Relaxed structures: HgZn3SSe3

Biaxial strain was applied to HgZn3SSe3 in the (001) plane. Positive strain is tensile. Indices refer to the conventional cell of the ordered crystal (Cm). The atoms and the rest of the lattice relaxed, so that the only stress is the imposed one.

HgZn3SSe3 (Cm), relaxed in PBEsol (VASP):
{"group": "Cm", "cell": {"a": 13.349, "b": 4.005, "c": 6.997, "beta": 99.96}, "sites": [["Hg", "2a", 0.2521, 0, 0.7634], ["S", "2a", 0.1864, 0, 0.0823], ["Se", "2a", 0.1784, 0.5, 0.5394], ["Se", "2a", 0.4318, 0.5, 0.3052], ["Se", "2a", 0.4522, 0, 0.8197], ["Zn", "2a", 0.0096, 0, 0.0095], ["Zn", "2a", 0.2456, 0.5, 0.2387], ["Zn", "2a", 0.4939, 0, 0.4918]]}

HgZn3SSe3 (Cm), -1.2% biaxial strain in the (001) plane, relaxed in r2SCAN (VASP):
{"group": "Cm", "cell": {"a": 13.264, "b": 3.976, "c": 7.116, "beta": 99.17}, "sites": [["Hg", "2a", 0.2514, 0, 0.764], ["S", "2a", 0.1864, 0, 0.0819], ["Se", "2a", 0.1789, 0.5, 0.5376], ["Se", "2a", 0.4322, 0.5, 0.3056], ["Se", "2a", 0.4532, 0, 0.8192], ["Zn", "2a", 0.0086, 0, 0.0101], ["Zn", "2a", 0.2455, 0.5, 0.2389], ["Zn", "2a", 0.4939, 0, 0.4927]]}

HgZn3SSe3 (Cm), -1.2% biaxial strain in the (001) plane, relaxed in PBEsol (VASP):
{"group": "Cm", "cell": {"a": 13.189, "b": 3.957, "c": 7.072, "beta": 99.17}, "sites": [["Hg", "2a", 0.2512, 0, 0.7641], ["S", "2a", 0.1866, 0, 0.0816], ["Se", "2a", 0.1791, 0.5, 0.5386], ["Se", "2a", 0.4324, 0.5, 0.3054], ["Se", "2a", 0.4527, 0, 0.8191], ["Zn", "2a", 0.0089, 0, 0.0097], ["Zn", "2a", 0.2455, 0.5, 0.2387], ["Zn", "2a", 0.4936, 0, 0.4928]]}

HgZn3SSe3 (Cm), +1.2% biaxial strain in the (001) plane, relaxed in r2SCAN (VASP):
{"group": "Cm", "cell": {"a": 13.587, "b": 4.073, "c": 6.969, "beta": 100.78}, "sites": [["Hg", "2a", 0.2469, 0.5, 0.2384], ["S", "2a", 0.3138, 0.5, 0.9172], ["Se", "2a", 0.0478, 0.5, 0.1791], ["Se", "2a", 0.0687, 0, 0.6946], ["Se", "2a", 0.3228, 0, 0.4613], ["Zn", "2a", 0.0062, 0.5, 0.5085], ["Zn", "2a", 0.2541, 0, 0.761], ["Zn", "2a", 0.4897, 0.5, 0.99]]}

HgZn3SSe3 (Cm), +1.2% biaxial strain in the (001) plane, relaxed in PBEsol (VASP):
{"group": "Cm", "cell": {"a": 13.51, "b": 4.053, "c": 6.923, "beta": 100.79}, "sites": [["Hg", "2a", 0.2471, 0.5, 0.2381], ["S", "2a", 0.3137, 0.5, 0.9176], ["Se", "2a", 0.0482, 0.5, 0.1789], ["Se", "2a", 0.0686, 0, 0.6945], ["Se", "2a", 0.3223, 0, 0.4606], ["Zn", "2a", 0.006, 0.5, 0.5085], ["Zn", "2a", 0.2542, 0, 0.7621], ["Zn", "2a", 0.4897, 0.5, 0.9898]]}

HgZn3SSe3 (Cm), +2.4% biaxial strain in the (001) plane, relaxed in r2SCAN (VASP):
{"group": "Cm", "cell": {"a": 13.748, "b": 4.121, "c": 6.895, "beta": 101.62}, "sites": [["Hg", "2a", 0.2458, 0.5, 0.2396], ["S", "2a", 0.3141, 0.5, 0.9172], ["Se", "2a", 0.0479, 0.5, 0.1778], ["Se", "2a", 0.0693, 0, 0.6943], ["Se", "2a", 0.3233, 0, 0.4608], ["Zn", "2a", 0.0059, 0.5, 0.5091], ["Zn", "2a", 0.2545, 0, 0.7622], ["Zn", "2a", 0.4892, 0.5, 0.9889]]}

HgZn3SSe3 (Cm), +2.4% biaxial strain in the (001) plane, relaxed in PBEsol (VASP):
{"group": "Cm", "cell": {"a": 13.671, "b": 4.101, "c": 6.85, "beta": 101.67}, "sites": [["Hg", "2a", 0.2536, 0, 0.7607], ["S", "2a", 0.1862, 0, 0.0827], ["Se", "2a", 0.177, 0.5, 0.5398], ["Se", "2a", 0.4309, 0.5, 0.3055], ["Se", "2a", 0.4514, 0, 0.8222], ["Zn", "2a", 0.011, 0, 0.0106], ["Zn", "2a", 0.2458, 0.5, 0.2376], ["Zn", "2a", 0.4941, 0, 0.491]]}

HgZn3SSe3 (Cm), +2.4% biaxial strain in the (001) plane, other dimensions held, relaxed in r2SCAN (VASP):
{"group": "Cm", "cell": {"a": 13.748, "b": 4.121, "c": 7.046, "beta": 100.2}, "sites": [["Hg", "2a", 0.2468, 0.5, 0.2406], ["S", "2a", 0.314, 0.5, 0.918], ["Se", "2a", 0.048, 0.5, 0.1781], ["Se", "2a", 0.0688, 0, 0.6933], ["Se", "2a", 0.3226, 0, 0.4607], ["Zn", "2a", 0.0058, 0.5, 0.5081], ["Zn", "2a", 0.2546, 0, 0.7618], ["Zn", "2a", 0.4894, 0.5, 0.9893]]}

HgZn3SSe3 (Cm), +2.4% biaxial strain in the (001) plane, other dimensions held, relaxed in PBEsol (VASP):
{"group": "Cm", "cell": {"a": 13.67, "b": 4.101, "c": 7.002, "beta": 100.2}, "sites": [["Hg", "2a", 0.2526, 0, 0.7603], ["S", "2a", 0.1862, 0, 0.0821], ["Se", "2a", 0.1778, 0.5, 0.5404], ["Se", "2a", 0.4316, 0.5, 0.3062], ["Se", "2a", 0.4513, 0, 0.8214], ["Zn", "2a", 0.0105, 0, 0.0094], ["Zn", "2a", 0.2457, 0.5, 0.2384], ["Zn", "2a", 0.4942, 0, 0.4918]]}
